Relaxed structures: Ca2NBr

In Ca2NBr, every Ca atom was replaced by Mg or Sr. Each began in the structure of Ca2NBr, and the atoms and the lattice relaxed within its symmetry.

Ca2NBr (R3m), relaxed in PBEsol (VASP):
{"group": "R3m", "cell": {"a": 3.646, "c": 20.813}, "sites": [["Br", "3a", 0, 0, 0.5605], ["Ca", "3a", 0, 0, 0.784], ["Ca", "3a", 0, 0, 0.9996], ["N", "3a", 0, 0, 0.3917]]}

Mg2NBr (R3m), unstable to distortion according to a learned potential, relaxed in PBEsol (VASP):
{"group": "R3m", "cell": {"a": 3.346, "c": 19.102}, "sites": [["Br", "3a", 0, 0, 0.5639], ["Mg", "3a", 0, 0, 0.004], ["Mg", "3a", 0, 0, 0.7761], ["N", "3a", 0, 0, 0.3917]]}

Sr2NBr (R3m), relaxed in PBEsol (VASP):
{"group": "R3m", "cell": {"a": 3.863, "c": 22.139}, "sites": [["Br", "3a", 0, 0, 0.4401], ["N", "3a", 0, 0, 0.6082], ["Sr", "3a", 0, 0, 0.002], ["Sr", "3a", 0, 0, 0.214]]}

Sr2NBr (R3m), held on the lattice of Ca2NBr, relaxed in r2SCAN (VASP):
{"group": "R3m", "cell": {"a": 3.687, "c": 20.982}, "sites": [["Br", "3a", 0, 0, 0.4406], ["N", "3a", 0, 0, 0.6082], ["Sr", "3a", 0, 0, 0.0039], ["Sr", "3a", 0, 0, 0.2116]]}

Sr2NBr (R3m), held on the lattice of Ca2NBr, relaxed in PBEsol (VASP):
{"group": "R3m", "cell": {"a": 3.646, "c": 20.813}, "sites": [["Br", "3a", 0, 0, 0.5592], ["N", "3a", 0, 0, 0.3919], ["Sr", "3a", 0, 0, 0.7887], ["Sr", "3a", 0, 0, 0.9958]]}
